Relaxed structures: AlBN2

Biaxial strain was applied to AlBN2 in the (0001) plane. Positive strain is tensile. The atoms and the rest of the lattice relaxed, so that the only stress is the imposed one.

AlBN2 (P3m1), -1.2% biaxial strain in the (0001) plane, relaxed in PBEsol (VASP):
{"group": "P3m1", "cell": {"a": 2.817, "c": 4.685}, "sites": [["Al", "1c", "2/3", "1/3", 0.4976], ["B", "1b", "1/3", "2/3", 0.0137], ["N", "1b", "1/3", "2/3", 0.3378], ["N", "1c", "2/3", "1/3", 0.9009]]}

AlBN2 (P3m1), -2.4% biaxial strain in the (0001) plane, relaxed in PBEsol (VASP):
{"group": "P3m1", "cell": {"a": 2.783, "c": 4.705}, "sites": [["Al", "1c", "2/3", "1/3", 0.4994], ["B", "1b", "1/3", "2/3", 0.0134], ["N", "1b", "1/3", "2/3", 0.3363], ["N", "1c", "2/3", "1/3", 0.9009]]}

AlBN2 (P3m1), -3.6% biaxial strain in the (0001) plane, relaxed in PBEsol (VASP):
{"group": "P3m1", "cell": {"a": 2.749, "c": 4.723}, "sites": [["Al", "1c", "2/3", "1/3", 0.5012], ["B", "1b", "1/3", "2/3", 0.0133], ["N", "1b", "1/3", "2/3", 0.3347], ["N", "1c", "2/3", "1/3", 0.9008]]}

AlBN2 (P3m1), -3.6% biaxial strain in the (0001) plane, other dimensions held, relaxed in PBEsol (VASP):
{"group": "P3m1", "cell": {"a": 2.749, "c": 4.665}, "sites": [["Al", "1c", "2/3", "1/3", 0.5008], ["B", "1b", "1/3", "2/3", 0.0126], ["N", "1b", "1/3", "2/3", 0.3356], ["N", "1c", "2/3", "1/3", 0.9009]]}
